Relaxed structures: NbSnS3Se

In NbSnS3Se, one Nb atom in 4 was replaced by V, Ta or W. All runs used one cell of 24 atoms, in which the atoms and the lattice relaxed.

Ta substituting for Nb in NbSnS3Se (P3m1), 1 in 4, relaxed in PBE+D3(BJ):
{"group": "P3m1", "cell": {"a": 7.093, "c": 11.649}, "sites": [["Nb", "3d", 0.5001, 0.0002, 0.5032], ["S", "1b", "1/3", "2/3", 0.378], ["S", "1b", "1/3", "2/3", 0.8612], ["S", "1c", "2/3", "1/3", 0.628], ["S", "3d", 0.1654, 0.3307, 0.6278], ["S", "3d", 0.3306, 0.1653, 0.3782], ["S", "3d", 0.3334, 0.1667, 0.8613], ["Se", "1c", "2/3", "1/3", 0.137], ["Se", "3d", 0.1667, 0.3335, 0.137], ["Sn", "1a", 0, 0, 0.9925], ["Sn", "3d", 0, 0.5, 0.9924], ["Ta", "1a", 0, 0, 0.5034]]}

W substituting for Nb in NbSnS3Se (P3m1), 1 in 4, relaxed in PBE+D3(BJ):
24
Lattice="7.1192 0.0093 -0.0252 -3.5515 6.1514 0 -0.0409 -0.0236 11.6029" pbc="T T T"
Se -0.024 2.049 1.574
Se 3.575 2.069 1.567
Se -1.793 5.113 1.574
Se 1.777 5.132 1.593
S 1.837 1.066 4.24
S -0.057 4.073 4.388
S 5.413 0.977 4.502
S 3.549 4.207 4.502
Nb 5.239 3.03 5.672
Nb 3.293 -0.006 5.858
W 0.334 0.198 5.93
Nb 1.637 2.862 5.858
S 1.859 5.179 6.998
S 3.526 2.041 7.252
S -0.08 2.04 7.359
S -1.829 5.069 7.359
S 1.719 0.997 9.99
S 5.267 0.985 9.955
S -0.039 4.084 9.979
S 3.482 4.076 9.955
Sn 5.286 3.057 11.446
Sn 1.726 3.052 11.515
Sn -0.05 6.128 11.515
Sn 3.503 6.129 11.481
